Relaxed structures: WMo3P6As2

In WMo3P6As2, one P atom in 18 (site 2 of 6) was replaced by O, Ge or Se. All runs used one cell of 36 atoms, in which the atoms and the lattice relaxed.

WMo3P6As2 (Cm), relaxed in r2SCAN+D3(BJ) (our DFT code):
{"group": "Cm", "cell": {"a": 11.31, "b": 3.169, "c": 10.087, "beta": 90.82}, "sites": [["As", "2a", 0.2966, 0, 0.6497], ["As", "2a", 0.297, 0, 0.1499], ["Mo", "2a", 0.0913, 0, 0.2509], ["Mo", "2a", 0.4095, 0.5, 0.4966], ["Mo", "2a", 0.4096, 0.5, 0.9962], ["P", "2a", 0.0684, 0.5, 0.0595], ["P", "2a", 0.0695, 0.5, 0.5594], ["P", "2a", 0.1988, 0.5, 0.9017], ["P", "2a", 0.1995, 0.5, 0.4019], ["P", "2a", 0.4344, 0, 0.8124], ["P", "2a", 0.4345, 0, 0.3132], ["W", "2a", 0.0911, 0, 0.7506]]}

WMo3P6As2 (Cm), relaxed in optB88-vdW (CP2K):
{"group": "Cm", "cell": {"a": 11.461, "b": 3.213, "c": 10.256, "beta": 90.85}, "sites": [["As", "2a", 0.2965, 0, 0.6494], ["As", "2a", 0.2971, 0, 0.1494], ["Mo", "2a", 0.0912, 0, 0.2511], ["Mo", "2a", 0.4098, 0.5, 0.4963], ["Mo", "2a", 0.41, 0.5, 0.9958], ["P", "2a", 0.068, 0.5, 0.0598], ["P", "2a", 0.0693, 0.5, 0.56], ["P", "2a", 0.1982, 0.5, 0.9014], ["P", "2a", 0.1989, 0.5, 0.4018], ["P", "2a", 0.435, 0, 0.8127], ["P", "2a", 0.435, 0, 0.3136], ["W", "2a", 0.0909, 0, 0.7507]]}

O substituting for P (site 2 of 6) in WMo3P6As2 (Cm), 1 in 18, relaxed in r2SCAN (our DFT code):
36
Lattice="5.6236 -4.7764 -0.0014 -5.6236 -4.7764 0.0014 0.1479 0 -10.1326" pbc="T T T"
Mo 1.16 -6.358 -10.11
Mo -4.445 -4.776 -10.12
Mo 1.16 -3.194 -10.11
P 3.526 -6.356 -9.152
P 3.526 -3.197 -9.152
P -2.12 -4.776 -9.102
P 0.848 -7.976 -8.249
P 0.873 -4.776 -8.221
P 0.848 -1.577 -8.249
W -0.909 -6.372 -7.602
W 4.707 -4.776 -7.611
W -0.909 -3.181 -7.602
As -3.268 -6.384 -6.581
As -3.268 -3.168 -6.581
As 2.388 -4.776 -6.539
P -0.684 -7.954 -5.673
P -0.653 -4.776 -5.655
P -0.684 -1.599 -5.673
Mo 1.104 -6.387 -5.005
Mo -4.527 -4.776 -5.018
Mo 1.104 -3.165 -5.005
P 3.451 -6.425 -4.07
P -2.142 -4.776 -4.072
P 3.451 -3.128 -4.07
P 0.793 -7.963 -3.175
P 0.793 -1.59 -3.175
O 0.7 -4.776 -3.058
Mo 4.569 -4.776 -2.567
Mo -0.912 -6.316 -2.54
Mo -0.912 -3.237 -2.54
As 2.127 -4.776 -1.641
As -3.294 -6.382 -1.526
As -3.294 -3.171 -1.526
P -0.767 -7.968 -0.636
P -0.767 -1.585 -0.636
P -0.761 -4.776 -0.541

O substituting for P (site 2 of 6) in WMo3P6As2 (Cm), 1 in 18, relaxed in PBEsol (our DFT code):
36
Lattice="5.5982 -4.7188 -0.001 -5.5982 -4.7188 0.001 0.1466 0 -10.0472" pbc="T T T"
Mo 1.158 -6.282 -10.03
Mo -4.426 -4.719 -10.041
Mo 1.158 -3.156 -10.03
P 3.484 -6.278 -9.072
P 3.484 -3.16 -9.072
P -2.139 -4.719 -9.025
P 0.859 -7.877 -8.182
P 0.884 -4.719 -8.157
P 0.859 -1.56 -8.182
W -0.903 -6.293 -7.546
W 4.691 -4.719 -7.549
W -0.903 -3.144 -7.546
As -3.23 -6.313 -6.511
As 2.399 -4.719 -6.473
As -3.23 -3.124 -6.511
P -0.688 -7.853 -5.618
P -0.671 -4.719 -5.613
P -0.688 -1.585 -5.618
Mo 1.089 -6.294 -4.952
Mo -4.51 -4.719 -4.978
Mo 1.089 -3.144 -4.952
P 3.406 -6.352 -4.025
P -2.177 -4.719 -4.036
P 3.406 -3.086 -4.025
P 0.799 -7.871 -3.14
O 0.675 -4.719 -3.082
P 0.799 -1.566 -3.14
Mo -0.905 -6.23 -2.531
Mo 4.557 -4.719 -2.547
Mo -0.905 -3.207 -2.531
As 2.16 -4.719 -1.621
As -3.245 -6.302 -1.504
As -3.245 -3.136 -1.504
P -0.77 -7.868 -0.636
P -0.77 -1.57 -0.636
P -0.763 -4.719 -0.544

O substituting for P (site 2 of 6) in WMo3P6As2 (Cm), 1 in 18, relaxed in r2SCAN+D3(BJ) (our DFT code):
36
Lattice="5.5995 -4.7483 -0.0012 -5.5995 -4.7483 0.0012 0.147 0 -10.0719" pbc="T T T"
Mo 1.155 -6.32 -10.052
Mo -4.427 -4.748 -10.061
Mo 1.155 -3.176 -10.052
P 3.503 -6.318 -9.097
P 3.503 -3.179 -9.097
P -2.12 -4.748 -9.048
P 0.85 -7.928 -8.199
P 0.876 -4.748 -8.172
P 0.85 -1.568 -8.199
W -0.905 -6.334 -7.559
W 4.689 -4.748 -7.565
W -0.905 -3.163 -7.559
As -3.248 -6.349 -6.538
As 2.384 -4.748 -6.496
As -3.248 -3.148 -6.538
P -0.685 -7.906 -5.636
P -0.658 -4.748 -5.623
P -0.685 -1.591 -5.636
Mo 1.097 -6.344 -4.969
Mo -4.508 -4.748 -4.989
Mo 1.097 -3.153 -4.969
P 3.429 -6.39 -4.043
P -2.144 -4.748 -4.047
P 3.429 -3.107 -4.043
P 0.793 -7.918 -3.151
P 0.793 -1.578 -3.151
O 0.709 -4.748 -3.063
Mo 4.55 -4.748 -2.552
Mo -0.908 -6.278 -2.526
Mo -0.908 -3.218 -2.526
As 2.124 -4.748 -1.639
As -3.27 -6.344 -1.514
As -3.27 -3.152 -1.514
P -0.769 -7.921 -0.632
P -0.769 -1.576 -0.632
P -0.762 -4.748 -0.541

O substituting for P (site 2 of 6) in WMo3P6As2 (Cm), 1 in 18, relaxed in HSE06 (our DFT code):
36
Lattice="5.5866 -4.7368 -0.0004 -5.5866 -4.7368 0.0004 0.1451 0 -10.0629" pbc="T T T"
Mo -4.419 -4.737 -10.058
Mo 1.148 -6.306 -10.048
Mo 1.148 -3.167 -10.048
P 3.49 -6.305 -9.091
P 3.49 -3.169 -9.091
P -2.124 -4.737 -9.036
P 0.847 -7.911 -8.195
P 0.873 -4.737 -8.166
P 0.847 -1.563 -8.195
W -0.902 -6.319 -7.554
W 4.677 -4.737 -7.56
W -0.902 -3.154 -7.554
As -3.241 -6.334 -6.532
As 2.376 -4.737 -6.485
As -3.241 -3.139 -6.532
P -0.681 -7.886 -5.631
P -0.651 -4.737 -5.619
P -0.681 -1.587 -5.631
Mo 1.093 -6.334 -4.963
Mo -4.5 -4.737 -4.987
Mo 1.093 -3.14 -4.963
P 3.421 -6.384 -4.036
P -2.139 -4.737 -4.045
P 3.421 -3.089 -4.036
P 0.789 -7.906 -3.15
P 0.789 -1.568 -3.15
O 0.685 -4.737 -3.041
Mo 4.538 -4.737 -2.552
Mo -0.897 -6.258 -2.525
Mo -0.897 -3.215 -2.525
As 2.112 -4.737 -1.637
As -3.262 -6.327 -1.513
As -3.262 -3.147 -1.513
P -0.76 -7.899 -0.632
P -0.76 -1.575 -0.632
P -0.758 -4.737 -0.529

Ge substituting for P (site 2 of 6) in WMo3P6As2 (Cm), 1 in 18, relaxed in r2SCAN (our DFT code):
36
Lattice="5.6924 -4.7949 0.0009 -5.6924 -4.7949 -0.0009 0.1453 0 -10.1584" pbc="T T T"
Mo 1.169 -6.397 -10.105
Mo -4.533 -4.795 -10.113
Mo 1.169 -3.192 -10.105
P 3.573 -6.402 -9.151
P -2.111 -4.795 -9.168
P 3.573 -3.188 -9.151
P 0.862 -7.991 -8.258
P 0.857 -4.795 -8.254
P 0.862 -1.599 -8.258
W -0.923 -6.392 -7.621
W 4.765 -4.795 -7.628
W -0.923 -3.198 -7.621
As -3.287 -6.38 -6.612
As 2.402 -4.795 -6.613
As -3.287 -3.209 -6.612
P -0.71 -7.997 -5.691
P -0.696 -4.795 -5.671
P -0.71 -1.593 -5.691
Mo 1.104 -6.42 -5.091
Mo 1.104 -3.17 -5.091
Mo -4.599 -4.795 -5.049
P 3.482 -6.38 -4.087
P -2.202 -4.795 -4.075
P 3.482 -3.21 -4.087
P 0.775 -7.972 -3.201
P 0.775 -1.618 -3.201
Ge 0.861 -4.795 -3.147
Mo -1.046 -6.427 -2.532
Mo 4.713 -4.795 -2.537
Mo -1.046 -3.162 -2.532
As -3.388 -6.394 -1.532
As -3.388 -3.195 -1.532
As 2.406 -4.795 -1.423
P -0.77 -7.986 -0.599
P -0.776 -4.795 -0.636
P -0.77 -1.603 -0.599

Ge substituting for P (site 2 of 6) in WMo3P6As2 (Cm), 1 in 18, relaxed in PBEsol (our DFT code):
36
Lattice="5.6628 -4.7408 -0.0052 -5.6628 -4.7408 0.0052 0.1555 0 -10.0762" pbc="T T T"
Mo 1.173 -6.325 -10.031
Mo -4.498 -4.741 -10.032
Mo 1.173 -3.157 -10.031
P 3.533 -6.331 -9.081
P -2.123 -4.741 -9.091
P 3.533 -3.151 -9.081
P 0.877 -7.901 -8.195
P 0.873 -4.741 -8.191
P 0.877 -1.581 -8.195
W -0.909 -6.32 -7.566
W 4.749 -4.741 -7.581
W -0.909 -3.162 -7.566
As -3.238 -6.308 -6.544
As 2.422 -4.741 -6.55
As -3.238 -3.174 -6.544
P -0.709 -7.907 -5.643
P -0.695 -4.741 -5.623
P -0.709 -1.575 -5.643
Mo 1.102 -6.347 -5.053
Mo 1.102 -3.134 -5.053
Mo -4.572 -4.741 -5.006
P 3.439 -6.307 -4.052
P 3.439 -3.175 -4.052
P -2.217 -4.741 -4.034
P 0.782 -7.882 -3.178
P 0.782 -1.6 -3.178
Ge 0.877 -4.741 -3.113
Mo -1.035 -6.353 -2.517
Mo 4.695 -4.741 -2.529
Mo -1.035 -3.129 -2.517
As -3.342 -6.322 -1.51
As -3.342 -3.16 -1.51
As 2.432 -4.741 -1.395
P -0.773 -7.895 -0.596
P -0.783 -4.741 -0.632
P -0.773 -1.587 -0.596

Ge substituting for P (site 2 of 6) in WMo3P6As2 (Cm), 1 in 18, relaxed in r2SCAN+D3(BJ) (our DFT code):
36
Lattice="5.6671 -4.7665 -0.001 -5.6671 -4.7665 0.001 0.148 0 -10.1008" pbc="T T T"
Mo 1.167 -6.36 -10.051
Mo -4.508 -4.767 -10.056
Mo 1.167 -3.173 -10.051
P 3.551 -6.364 -9.101
P -2.108 -4.767 -9.116
P 3.551 -3.169 -9.101
P 0.866 -7.943 -8.211
P 0.861 -4.767 -8.207
P 0.866 -1.59 -8.211
W -0.917 -6.354 -7.579
W 4.746 -4.767 -7.588
W -0.917 -3.179 -7.579
As -3.263 -6.342 -6.571
As 2.4 -4.767 -6.574
As -3.263 -3.191 -6.571
P -0.71 -7.949 -5.657
P -0.71 -1.584 -5.657
P -0.695 -4.767 -5.638
Mo 1.1 -6.381 -5.063
Mo 1.1 -3.152 -5.063
Mo -4.577 -4.767 -5.019
P 3.459 -6.341 -4.064
P -2.2 -4.767 -4.051
P 3.459 -3.192 -4.064
P 0.777 -7.924 -3.182
P 0.777 -1.609 -3.182
Ge 0.864 -4.767 -3.126
Mo -1.039 -6.388 -2.519
Mo 4.695 -4.767 -2.526
Mo -1.039 -3.145 -2.519
As -3.365 -6.356 -1.521
As -3.365 -3.177 -1.521
As 2.405 -4.767 -1.412
P -0.771 -7.939 -0.596
P -0.778 -4.767 -0.633
P -0.771 -1.594 -0.596

Ge substituting for P (site 2 of 6) in WMo3P6As2 (Cm), 1 in 18, relaxed in HSE06 (our DFT code):
36
Lattice="5.656 -4.7516 -0.0015 -5.656 -4.7516 0.0015 0.1487 0 -10.0916" pbc="T T T"
Mo 1.163 -6.34 -10.044
Mo -4.501 -4.752 -10.049
Mo 1.163 -3.163 -10.044
P 3.539 -6.344 -9.094
P -2.109 -4.752 -9.108
P 3.539 -3.159 -9.094
P 0.866 -7.919 -8.209
P 0.861 -4.752 -8.205
P 0.866 -1.585 -8.209
W -0.912 -6.334 -7.574
W 4.739 -4.752 -7.583
W -0.912 -3.169 -7.574
As -3.256 -6.323 -6.563
As 2.396 -4.752 -6.567
As -3.256 -3.18 -6.563
P -0.705 -7.924 -5.648
P -0.691 -4.752 -5.63
P -0.705 -1.58 -5.648
Mo 1.096 -6.362 -5.06
Mo 1.096 -3.142 -5.06
Mo -4.57 -4.752 -5.015
P 3.451 -6.321 -4.055
P 3.451 -3.182 -4.055
P -2.199 -4.752 -4.042
P 0.774 -7.9 -3.181
P 0.774 -1.604 -3.181
Ge 0.866 -4.752 -3.122
Mo -1.036 -6.368 -2.516
Mo 4.69 -4.752 -2.524
Mo -1.036 -3.136 -2.516
As -3.356 -6.337 -1.518
As -3.356 -3.167 -1.518
As 2.407 -4.752 -1.406
P -0.768 -7.914 -0.597
P -0.775 -4.752 -0.632
P -0.768 -1.589 -0.597

Se substituting for P (site 2 of 6) in WMo3P6As2 (Cm), 1 in 18, relaxed in r2SCAN (our DFT code):
36
Lattice="5.687 -4.7918 0.0031 -5.687 -4.7918 -0.0031 0.1411 0 -10.1927" pbc="T T T"
Mo -4.524 -4.792 -10.168
Mo 1.17 -6.389 -10.146
Mo 1.17 -3.194 -10.146
P 3.562 -6.392 -9.183
P -2.135 -4.792 -9.184
P 3.562 -3.191 -9.183
P 0.846 -7.991 -8.285
P 0.846 -4.792 -8.269
P 0.846 -1.593 -8.285
W -0.934 -6.391 -7.654
W 4.75 -4.792 -7.656
W -0.934 -3.193 -7.654
As -3.293 -6.382 -6.643
As 2.4 -4.792 -6.631
As -3.293 -3.201 -6.643
P -0.704 -7.99 -5.719
P -0.706 -4.792 -5.72
P -0.704 -1.594 -5.719
Mo 1.108 -6.413 -5.091
Mo -4.588 -4.792 -5.073
Mo 1.108 -3.171 -5.091
P 3.491 -6.4 -4.112
P -2.204 -4.792 -4.1
P 3.491 -3.184 -4.112
P 0.77 -8.001 -3.206
Se 0.833 -4.792 -3.159
P 0.77 -1.582 -3.206
Mo -1.027 -6.406 -2.551
Mo 4.666 -4.792 -2.555
Mo -1.027 -3.178 -2.551
As -3.383 -6.398 -1.539
As -3.383 -3.186 -1.539
As 2.423 -4.792 -1.372
P -0.759 -7.984 -0.6
P -0.771 -4.792 -0.58
P -0.759 -1.6 -0.6

Se substituting for P (site 2 of 6) in WMo3P6As2 (Cm), 1 in 18, relaxed in PBEsol (our DFT code):
36
Lattice="5.6581 -4.7362 -0.0015 -5.6581 -4.7362 0.0015 0.1485 0 -10.1075" pbc="T T T"
Mo 1.172 -6.315 -10.067
Mo -4.494 -4.736 -10.083
Mo 1.172 -3.158 -10.067
P 3.521 -6.319 -9.109
P -2.148 -4.736 -9.106
P 3.521 -3.153 -9.109
P 0.861 -7.898 -8.219
P 0.861 -4.736 -8.205
P 0.861 -1.575 -8.219
W -0.921 -6.316 -7.598
W 4.735 -4.736 -7.604
W -0.921 -3.157 -7.598
As -3.245 -6.309 -6.573
As 2.418 -4.736 -6.567
As -3.245 -3.164 -6.573
P -0.703 -7.897 -5.67
P -0.705 -4.736 -5.669
P -0.703 -1.576 -5.67
Mo 1.103 -6.335 -5.05
Mo -4.563 -4.736 -5.03
Mo 1.103 -3.137 -5.05
P 3.447 -6.326 -4.076
P -2.221 -4.736 -4.059
P 3.447 -3.147 -4.076
P 0.776 -7.907 -3.18
P 0.776 -1.565 -3.18
Se 0.842 -4.736 -3.126
Mo -1.018 -6.329 -2.536
Mo 4.645 -4.736 -2.546
Mo -1.018 -3.143 -2.536
As -3.337 -6.322 -1.516
As -3.337 -3.15 -1.516
As 2.446 -4.736 -1.347
P -0.763 -7.889 -0.598
P -0.776 -4.736 -0.579
P -0.763 -1.583 -0.598

Se substituting for P (site 2 of 6) in WMo3P6As2 (Cm), 1 in 18, relaxed in r2SCAN+D3(BJ) (our DFT code):
36
Lattice="5.6614 -4.7643 0.0017 -5.6614 -4.7643 -0.0017 0.1431 0 -10.1333" pbc="T T T"
Mo 1.167 -6.353 -10.089
Mo -4.501 -4.764 -10.109
Mo 1.167 -3.176 -10.089
P 3.54 -6.356 -9.132
P -2.131 -4.764 -9.132
P 3.54 -3.173 -9.132
P 0.849 -7.945 -8.236
P 0.85 -4.764 -8.221
P 0.849 -1.584 -8.236
W -0.928 -6.354 -7.611
W 4.73 -4.764 -7.614
W -0.928 -3.175 -7.611
As -3.27 -6.346 -6.601
As 2.397 -4.764 -6.591
As -3.27 -3.183 -6.601
P -0.703 -7.944 -5.685
P -0.706 -4.764 -5.685
P -0.703 -1.585 -5.685
Mo 1.104 -6.375 -5.061
Mo 1.104 -3.154 -5.061
Mo -4.567 -4.764 -5.043
P 3.469 -6.363 -4.088
P -2.201 -4.764 -4.076
P 3.469 -3.166 -4.088
P 0.772 -7.956 -3.186
P 0.772 -1.573 -3.186
Se 0.835 -4.764 -3.138
Mo -1.02 -6.368 -2.538
Mo 4.646 -4.764 -2.544
Mo -1.02 -3.161 -2.538
As -3.36 -6.361 -1.528
As -3.36 -3.168 -1.528
As 2.42 -4.764 -1.364
P -0.76 -7.938 -0.597
P -0.772 -4.764 -0.576
P -0.76 -1.591 -0.597

Se substituting for P (site 2 of 6) in WMo3P6As2 (Cm), 1 in 18, relaxed in HSE06 (our DFT code):
36
Lattice="5.6503 -4.7511 0.0021 -5.6503 -4.7511 -0.0021 0.1421 0 -10.1154" pbc="T T T"
Mo 1.162 -6.335 -10.076
Mo -4.494 -4.751 -10.094
Mo 1.162 -3.167 -10.076
P 3.528 -6.339 -9.117
P -2.133 -4.751 -9.117
P 3.528 -3.163 -9.117
P 0.848 -7.923 -8.224
P 0.848 -4.751 -8.211
P 0.848 -1.58 -8.224
W -0.925 -6.336 -7.599
W 4.723 -4.751 -7.601
W -0.925 -3.166 -7.599
As -3.263 -6.329 -6.586
As 2.393 -4.751 -6.577
As -3.263 -3.173 -6.586
P -0.699 -7.922 -5.671
P -0.702 -4.751 -5.673
P -0.699 -1.58 -5.671
Mo 1.099 -6.354 -5.049
Mo -4.56 -4.751 -5.034
Mo 1.099 -3.148 -5.049
P 3.459 -6.346 -4.075
P -2.199 -4.751 -4.065
P 3.459 -3.156 -4.075
P 0.768 -7.934 -3.181
P 0.768 -1.568 -3.181
Se 0.828 -4.751 -3.134
Mo -1.014 -6.348 -2.534
Mo 4.64 -4.751 -2.539
Mo -1.014 -3.154 -2.534
As -3.351 -6.342 -1.524
As -3.351 -3.16 -1.524
As 2.413 -4.751 -1.366
P -0.755 -7.917 -0.597
P -0.767 -4.751 -0.576
P -0.755 -1.585 -0.597

Se substituting for P (site 2 of 6) in WMo3P6As2 (Cm), 1 in 18, relaxed in optB88-vdW (CP2K):
36
Lattice="5.7402 -4.8308 0.0027 -5.7402 -4.8308 -0.0027 0.1432 0 -10.3069" pbc="T T T"
Mo 1.179 -6.441 -10.254
Mo -4.57 -4.831 -10.276
Mo 1.179 -3.22 -10.254
P 3.596 -6.446 -9.283
P -2.154 -4.831 -9.286
P 3.596 -3.215 -9.283
P 0.855 -8.056 -8.38
P 0.855 -4.831 -8.363
P 0.855 -1.605 -8.38
W -0.938 -6.442 -7.744
W 4.798 -4.831 -7.747
W -0.938 -3.219 -7.744
As -3.315 -6.433 -6.712
As 2.431 -4.831 -6.7
As -3.315 -3.229 -6.712
P -0.714 -8.055 -5.789
P -0.713 -4.831 -5.786
P -0.714 -1.606 -5.789
Mo 1.114 -6.47 -5.151
Mo 1.114 -3.192 -5.151
Mo -4.636 -4.831 -5.127
P 3.52 -6.451 -4.159
P 3.52 -3.211 -4.159
P -2.229 -4.831 -4.144
P 0.775 -8.065 -3.247
Se 0.846 -4.831 -3.196
P 0.775 -1.597 -3.247
Mo -1.04 -6.462 -2.583
Mo 4.71 -4.831 -2.589
Mo -1.04 -3.2 -2.583
As -3.411 -6.449 -1.551
As -3.411 -3.212 -1.551
As 2.461 -4.831 -1.368
P -0.767 -8.046 -0.611
P -0.78 -4.831 -0.593
P -0.767 -1.616 -0.611
